Relaxed structures: NiRu

In NiRu, every Ni atom was replaced by Co or Pd. Each began in the structure of NiRu, and the atoms and the lattice relaxed within its symmetry.

PdRu (P4/mmm), held on the lattice of NiRu, relaxed in PBEsol:
{"group": "P4/mmm", "cell": {"a": 2.559, "c": 3.64}, "sites": [["Pd", "1d", 0.5, 0.5, 0.5], ["Ru", "1a", 0, 0, 0]]}
